Relaxed structures: CsRbAgSbCl6

In CsRbAgSbCl6, one Sb atom in 4 was replaced by Zn, Ge or As. All runs used one cell of 40 atoms, in which the atoms and the lattice relaxed.

CsRbAgSbCl6 (F-43m), relaxed in r2SCAN (VASP):
{"group": "F-43m", "cell": {"a": 10.657}, "sites": [["Ag", "4b", 0, 0, 0.5], ["Cl", "24f", 0, 0, 0.2481], ["Cs", "4d", 0.25, 0.25, 0.75], ["Rb", "4c", 0.25, 0.25, 0.25], ["Sb", "4a", 0, 0, 0]]}

CsRbAgSbCl6 (F-43m), relaxed in vdW-DF-C09 (SIESTA):
{"group": "F-43m", "cell": {"a": 10.499}, "sites": [["Ag", "4b", 0, 0, 0.5], ["Cl", "24f", 0, 0, 0.2515], ["Cs", "4d", 0.25, 0.25, 0.75], ["Rb", "4c", 0.25, 0.25, 0.25], ["Sb", "4a", 0, 0, 0]]}

Zn substituting for Sb in CsRbAgSbCl6 (F-43m), 1 in 4, relaxed in r2SCAN (VASP) (doubtful: the cell's symmetry or starting geometry may have kept it from a lower structure):
{"group": "P-43m", "cell": {"a": 10.505}, "sites": [["Ag", "1b", 0.5, 0.5, 0.5], ["Ag", "3d", 0, 0, 0.5], ["Cl", "6f", 0, 0, 0.238], ["Cl", "6g", 0.2481, 0.5, 0.5], ["Cl", "12h", 0, 0.2515, 0.5], ["Cs", "4e", 0.2423, 0.2423, 0.7577], ["Rb", "4e", 0.2313, 0.2313, 0.2313], ["Sb", "3c", 0, 0.5, 0.5], ["Zn", "1a", 0, 0, 0]]}

Zn substituting for Sb in CsRbAgSbCl6 (F-43m), 1 in 4, relaxed in PBEsol (VASP) (doubtful: the cell's symmetry or starting geometry may have kept it from a lower structure):
{"group": "P-43m", "cell": {"a": 10.389}, "sites": [["Ag", "1b", 0.5, 0.5, 0.5], ["Ag", "3d", 0, 0, 0.5], ["Cl", "6f", 0, 0, 0.2389], ["Cl", "6g", 0.2499, 0.5, 0.5], ["Cl", "12h", 0, 0.2495, 0.5], ["Cs", "4e", 0.2418, 0.2418, 0.7582], ["Rb", "4e", 0.2303, 0.2303, 0.2303], ["Sb", "3c", 0, 0.5, 0.5], ["Zn", "1a", 0, 0, 0]]}

Zn substituting for Sb in CsRbAgSbCl6 (F-43m), 1 in 4, relaxed in vdW-DF-C09 (SIESTA) (doubtful: the cell's symmetry or starting geometry may have kept it from a lower structure):
{"group": "P-43m", "cell": {"a": 10.353}, "sites": [["Ag", "1b", 0.5, 0.5, 0.5], ["Ag", "3d", 0, 0, 0.5], ["Cl", "6f", 0, 0, 0.2394], ["Cl", "6g", 0.2515, 0.5, 0.5], ["Cl", "12h", 0, 0.248, 0.5], ["Cs", "4e", 0.2425, 0.2425, 0.7575], ["Rb", "4e", 0.2338, 0.2338, 0.2338], ["Sb", "3c", 0, 0.5, 0.5], ["Zn", "1a", 0, 0, 0]]}

Ge substituting for Sb in CsRbAgSbCl6 (F-43m), 1 in 4, relaxed in r2SCAN (VASP) (doubtful: the cell's symmetry or starting geometry may have kept it from a lower structure):
{"group": "P-43m", "cell": {"a": 10.565}, "sites": [["Ag", "1b", 0.5, 0.5, 0.5], ["Ag", "3d", 0, 0, 0.5], ["Cl", "6f", 0, 0, 0.2455], ["Cl", "6g", 0.248, 0.5, 0.5], ["Cl", "12h", 0, 0.2514, 0.5], ["Cs", "4e", 0.2468, 0.2468, 0.7532], ["Ge", "1a", 0, 0, 0], ["Rb", "4e", 0.2397, 0.2397, 0.2397], ["Sb", "3c", 0, 0.5, 0.5]]}

Ge substituting for Sb in CsRbAgSbCl6 (F-43m), 1 in 4, relaxed in PBEsol (VASP) (doubtful: the cell's symmetry or starting geometry may have kept it from a lower structure):
{"group": "P-43m", "cell": {"a": 10.448}, "sites": [["Ag", "1b", 0.5, 0.5, 0.5], ["Ag", "3d", 0, 0, 0.5], ["Cl", "6f", 0, 0, 0.2473], ["Cl", "6g", 0.2497, 0.5, 0.5], ["Cl", "12h", 0, 0.2498, 0.5], ["Cs", "4e", 0.2465, 0.2465, 0.7535], ["Ge", "1a", 0, 0, 0], ["Rb", "4e", 0.2384, 0.2384, 0.2384], ["Sb", "3c", 0, 0.5, 0.5]]}

As substituting for Sb in CsRbAgSbCl6 (F-43m), 1 in 4, relaxed in r2SCAN (VASP) (doubtful: the cell's symmetry or starting geometry may have kept it from a lower structure):
{"group": "P-43m", "cell": {"a": 10.593}, "sites": [["Ag", "1b", 0.5, 0.5, 0.5], ["Ag", "3d", 0, 0, 0.5], ["As", "1a", 0, 0, 0], ["Cl", "6f", 0, 0, 0.2374], ["Cl", "6g", 0.248, 0.5, 0.5], ["Cl", "12h", 0, 0.2502, 0.5], ["Cs", "4e", 0.2483, 0.2483, 0.7517], ["Rb", "4e", 0.244, 0.244, 0.244], ["Sb", "3c", 0, 0.5, 0.5]]}

As substituting for Sb in CsRbAgSbCl6 (F-43m), 1 in 4, relaxed in PBEsol (VASP) (doubtful: the cell's symmetry or starting geometry may have kept it from a lower structure):
{"group": "P-43m", "cell": {"a": 10.476}, "sites": [["Ag", "1b", 0.5, 0.5, 0.5], ["Ag", "3d", 0, 0, 0.5], ["As", "1a", 0, 0, 0], ["Cl", "6f", 0, 0, 0.2389], ["Cl", "6g", 0.2497, 0.5, 0.5], ["Cl", "12h", 0, 0.2485, 0.5], ["Cs", "4e", 0.2483, 0.2483, 0.7517], ["Rb", "4e", 0.2434, 0.2434, 0.2434], ["Sb", "3c", 0, 0.5, 0.5]]}

As substituting for Sb in CsRbAgSbCl6 (F-43m), 1 in 4, relaxed in vdW-DF-C09 (SIESTA) (doubtful: the cell's symmetry or starting geometry may have kept it from a lower structure):
{"group": "P-43m", "cell": {"a": 10.433}, "sites": [["Ag", "1b", 0.5, 0.5, 0.5], ["Ag", "3d", 0, 0, 0.5], ["As", "1a", 0, 0, 0], ["Cl", "6f", 0, 0, 0.2416], ["Cl", "6g", 0.2515, 0.5, 0.5], ["Cl", "12h", 0, 0.2472, 0.5], ["Cs", "4e", 0.2482, 0.2482, 0.7518], ["Rb", "4e", 0.2455, 0.2455, 0.2455], ["Sb", "3c", 0, 0.5, 0.5]]}
